Relaxed structures: AuNi3Sn3

Films of AuNi3Sn3 with (010) faces were cut to different thicknesses. Each has the bulk's composition, and bare surfaces. Indices refer to the conventional cell of the ordered crystal (Cm). The in-plane lattice was held at the bulk's, and all atoms relaxed.

The (010) surface of AuNi3Sn3 (Cm), 4.0 Å film, relaxed in r2SCAN:
14
Lattice="11.5235 -0.0052 0 -0.6556 5.2026 0 0 0 15.0002" pbc="T T F"
Sn 0.78 4.121 6.029
Sn 10.424 1.585 6.251
Sn 6.972 4.384 6.486
Ni 7.71 1.773 6.579
Au 3.726 0.671 6.844
Ni 3.031 3.125 6.878
Ni 5.395 2.532 7.151
Ni 10.829 5.131 7.849
Ni 9.12 0.521 8.122
Au 9.16 3.269 8.156
Ni 1.621 4.376 8.421
Sn 1.538 1.785 8.514
Sn 4.335 4.189 8.749
Sn 6.87 1.517 8.971

The (010) surface of AuNi3Sn3 (Cm), 4.0 Å film, relaxed in PBEsol:
14
Lattice="11.4214 0 0 -0.6475 5.1869 0 0 0 15.0002" pbc="T T F"
Sn 0.731 4.153 6.058
Sn 10.364 1.57 6.312
Sn 6.938 4.376 6.494
Ni 7.662 1.763 6.564
Au 3.673 0.665 6.827
Ni 2.993 3.12 6.833
Ni 5.348 2.509 7.049
Ni 10.735 5.102 7.951
Ni 9.027 0.526 8.167
Au 9.06 3.258 8.174
Ni 1.628 4.356 8.436
Sn 1.551 1.782 8.506
Sn 4.329 4.163 8.688
Sn 6.766 1.559 8.942

The (010) surface of AuNi3Sn3 (Cm), 6.0 Å film, relaxed in r2SCAN:
21
Lattice="11.5235 -0.0052 0 -0.6556 5.2026 0 0 0 17.0003" pbc="T T F"
Sn 0.474 4.219 6.356
Ni 7.905 1.763 6.544
Sn 7.287 4.307 6.484
Au 3.618 0.71 6.601
Sn 10.462 1.486 6.568
Ni 5.395 2.586 6.599
Ni 2.939 3.195 6.631
Ni 11.498 0.067 8.5
Ni 8.98 0.535 8.5
Sn 6.42 1.325 8.5
Sn 1.767 1.84 8.5
Au 9.175 3.269 8.5
Sn 4.43 3.947 8.5
Ni 1.77 4.456 8.5
Au 3.618 0.71 10.399
Sn 10.462 1.486 10.432
Ni 5.395 2.586 10.401
Ni 2.939 3.195 10.369
Ni 7.905 1.763 10.457
Sn 7.287 4.307 10.517
Sn 0.474 4.219 10.644

The (010) surface of AuNi3Sn3 (Cm), 6.0 Å film, relaxed in PBEsol:
21
Lattice="11.4214 0 0 -0.6475 5.1869 0 0 0 17.0003" pbc="T T F"
Sn 0.472 4.213 6.354
Sn 7.212 4.313 6.515
Au 3.622 0.691 6.645
Sn 10.381 1.492 6.577
Ni 7.83 1.778 6.555
Ni 5.344 2.59 6.58
Ni 2.911 3.167 6.633
Ni 11.388 0.049 8.5
Ni 8.891 0.544 8.5
Sn 6.334 1.352 8.5
Sn 1.747 1.817 8.5
Au 9.103 3.258 8.5
Sn 4.395 3.942 8.5
Ni 1.756 4.418 8.5
Au 3.622 0.691 10.355
Sn 10.381 1.492 10.423
Ni 7.83 1.778 10.446
Ni 5.344 2.59 10.421
Ni 2.911 3.167 10.367
Sn 7.212 4.313 10.485
Sn 0.472 4.213 10.646

The (010) surface of AuNi3Sn3 (Cm), 8.0 Å film, relaxed in r2SCAN:
28
Lattice="11.5235 -0.0052 0 -0.6556 5.2026 0 0 0 19.0005" pbc="T T F"
Sn 0.566 4.165 6.281
Sn 7.228 4.359 6.499
Au 3.7 0.688 6.559
Sn 10.406 1.546 6.556
Ni 7.837 1.78 6.613
Ni 2.993 3.203 6.61
Ni 5.396 2.628 6.654
Ni 11.511 0.055 8.315
Sn 1.883 1.769 8.433
Ni 8.947 0.56 8.506
Au 9.124 3.288 8.485
Ni 1.818 4.424 8.489
Sn 6.339 1.374 8.61
Sn 4.417 3.94 8.589
Sn 10.506 1.336 10.411
Sn 0.25 3.978 10.39
Au 3.69 0.689 10.515
Ni 7.907 1.82 10.511
Ni 2.857 3.163 10.495
Sn 7.317 4.368 10.568
Ni 5.421 2.659 10.686
Ni 11.485 0.024 12.347
Ni 9.083 0.599 12.39
Au 9.134 3.287 12.442
Sn 4.317 4.15 12.444
Ni 1.748 4.384 12.388
Sn 1.794 1.76 12.501
Sn 6.655 1.561 12.72

The (010) surface of AuNi3Sn3 (Cm), 8.0 Å film, relaxed in PBEsol:
28
Lattice="11.4214 0 0 -0.6475 5.1869 0 0 0 19.0005" pbc="T T F"
Sn 0.567 4.188 6.286
Sn 7.166 4.36 6.537
Au 3.698 0.667 6.617
Sn 10.336 1.568 6.573
Ni 7.771 1.796 6.623
Ni 5.351 2.619 6.634
Ni 2.956 3.17 6.622
Ni 11.394 0.049 8.325
Ni 8.862 0.563 8.506
Sn 1.848 1.759 8.453
Au 9.057 3.273 8.509
Ni 1.802 4.403 8.505
Sn 6.262 1.378 8.604
Sn 4.383 3.922 8.584
Sn 10.417 1.329 10.416
Sn 0.228 3.971 10.397
Au 3.67 0.679 10.492
Ni 7.837 1.809 10.495
Ni 2.827 3.156 10.494
Sn 7.235 4.353 10.548
Ni 5.359 2.642 10.675
Ni 11.385 0.026 12.367
Ni 8.991 0.576 12.379
Au 9.085 3.261 12.383
Sn 4.301 4.162 12.428
Ni 1.736 4.39 12.378
Sn 1.779 1.766 12.464
Sn 6.601 1.595 12.715

The (010) surface of AuNi3Sn3 (Cm), 10.0 Å film, relaxed in r2SCAN:
35
Lattice="11.5235 -0.0052 0 -0.6556 5.2026 0 0 0 21.0007" pbc="T T F"
Sn 0.521 4.197 6.342
Sn 10.461 1.511 6.512
Ni 7.898 1.78 6.522
Sn 7.273 4.355 6.451
Au 3.664 0.713 6.598
Ni 5.387 2.647 6.61
Ni 2.953 3.213 6.626
Ni 11.494 0.08 8.399
Au 9.156 3.276 8.431
Ni 8.985 0.572 8.478
Sn 6.411 1.368 8.499
Sn 1.842 1.794 8.475
Sn 4.392 3.98 8.537
Ni 1.767 4.419 8.553
Au 3.665 0.663 10.5
Sn 10.464 1.346 10.5
Ni 7.901 1.779 10.5
Ni 5.429 2.657 10.5
Ni 2.883 3.155 10.5
Sn 0.208 4.017 10.5
Sn 7.409 4.32 10.5
Ni 1.767 4.419 12.448
Ni 8.985 0.572 12.523
Sn 6.411 1.368 12.501
Sn 1.842 1.794 12.526
Sn 4.392 3.98 12.464
Ni 11.494 0.08 12.602
Au 9.156 3.276 12.57
Au 3.664 0.713 14.403
Ni 5.387 2.647 14.391
Ni 2.953 3.213 14.375
Sn 10.461 1.511 14.489
Ni 7.898 1.78 14.479
Sn 7.273 4.355 14.549
Sn 0.521 4.197 14.658

The (010) surface of AuNi3Sn3 (Cm), 10.0 Å film, relaxed in PBEsol:
35
Lattice="11.4214 0 0 -0.6475 5.1869 0 0 0 21.0007" pbc="T T F"
Sn 0.523 4.202 6.355
Sn 10.38 1.532 6.54
Ni 7.825 1.797 6.548
Sn 7.208 4.354 6.501
Ni 5.342 2.639 6.602
Ni 2.922 3.182 6.642
Au 3.663 0.693 6.654
Ni 11.383 0.071 8.407
Ni 8.894 0.572 8.489
Sn 6.335 1.383 8.515
Sn 1.816 1.782 8.497
Au 9.092 3.26 8.47
Sn 4.361 3.969 8.54
Ni 1.761 4.406 8.569
Au 3.66 0.653 10.5
Sn 10.382 1.336 10.5
Ni 7.84 1.79 10.5
Ni 5.365 2.655 10.5
Ni 2.846 3.143 10.5
Sn 0.193 4.002 10.5
Sn 7.318 4.319 10.5
Ni 1.761 4.406 12.432
Ni 8.894 0.572 12.512
Sn 6.335 1.383 12.486
Sn 1.816 1.782 12.504
Au 9.092 3.26 12.53
Sn 4.361 3.969 12.461
Ni 11.383 0.071 12.594
Au 3.663 0.693 14.347
Ni 5.342 2.639 14.398
Ni 2.922 3.182 14.359
Sn 10.38 1.532 14.46
Ni 7.825 1.797 14.453
Sn 7.208 4.354 14.499
Sn 0.523 4.202 14.646
